Orthorhombic EuGaSn from first principles

The starting structure is Materials Project mp-1102160.

Method
VASP relaxed the atoms and the lattice in PBE+U, with PBE PAW potentials (Ga_d, Sn_d, Eu), a 520 eV cutoff, Gaussian smearing of 0.1 eV, U = 6 eV on Eu f and 6×3×2 k-points along the computed cell's own vectors. The spins are collinear and spin–orbit coupling is left out, so no moment has an orbital part. An atom's moment is the part within a sphere round it, so the atoms' moments needn't add up to the cell's. In a test, a search of spin orders like the one below ended with antiparallel spins for three in four known antiferromagnets, and with parallel ones for seven in eight ferromagnets.

Computing times, on virtual CPUs of a shared Intel Xeon server
Method | k-points | Work | Runs | Total CPU time
PBE+U (VASP) | 6×3×2 | 1 cell of 24 atoms, relaxed | 12 | 51 h
A total includes any relaxation, mostly from another method's geometry, and further runs for band edges, spin states, other properties or references, whose cells and meshes can differ.

The relaxed crystal lies within 0.1 Å of the higher symmetry P63/mmc. In a test of crystals so near a higher symmetry, about one in twenty had stopped over 1 meV per atom short of its minimum. The PBE+U formation energy is against the pure elements, each relaxed by the same method, and has no fitted corrections. In a test on known compounds, such values lay typically 0.05 eV per atom from measured enthalpies, and over 0.18 in one case of ten. It doesn't show whether the crystal is stable against other compounds.

Results
Property | Method and value
Net spin moment of the 24-atom cell | PBE+U gives 0.00 μB
Formation energy | PBE+U gives −0.566 eV/atom
Volume | PBE+U gives 28.08 Å³ per atom

In PBE+U the state given has antiparallel spins that cancel, and no gap or one of under 0.1 eV. Its spins started with sizes of 7 μB on Eu. The cell was doubled to hold this order. The crystal was first relaxed from a start with parallel spins, and two other patterns of signs were then tried at that geometry. The lower lay 2 meV per atom of Eu below the first state, so it was relaxed in its turn and is the one given. The first had parallel spins, with a net moment of 56.21 μB for this cell. So small a difference leaves the true order open. The relaxation kept the symmetry of the atoms and their starting spins. Any distortions of under 0.02 Å were then averaged out. The crystal started in the space group P63/mmc and ended in Cmcm. That change may belong to this one state at 0 K, and need not be seen in a sample.

Structure
The crystal is orthorhombic (Cmcm). Its 24-atom cell in fractional coordinates:
a, b, c = 4.628, 7.979, 18.25 Å; α, β, γ = 90°, 90°, 90°
Ga 0 0.333 0.8365
Ga 0.5 0.167 0.1635
Ga 0.5 0.167 0.3365
Ga 0 0.333 0.6635
Ga 0.5 0.833 0.8365
Ga 0 0.667 0.1635
Ga 0 0.667 0.3365
Ga 0.5 0.833 0.6635
Sn 0.5 0.1664 0.8839
Sn 0 0.3336 0.1161
Sn 0 0.3336 0.3839
Sn 0.5 0.1664 0.6161
Sn 0 0.6664 0.8839
Sn 0.5 0.8336 0.1161
Sn 0.5 0.8336 0.3839
Sn 0 0.6664 0.6161
Eu 0 0 0
Eu 0 0 0.5
Eu 0 0.9993 0.75
Eu 0 0.0007 0.25
Eu 0.5 0.5 0
Eu 0.5 0.5 0.5
Eu 0.5 0.4993 0.75
Eu 0.5 0.5007 0.25

Spin moments in μB, in the same order of atoms:
PBE+U: −0.01 0.01 0.01 −0.01 0.01 −0.01 −0.01 0.01 −0.01 0.01 0.01 −0.01 0.01 −0.01 −0.01 0.01 6.75 6.75 −6.73 −6.73 −6.75 −6.75 6.73 6.73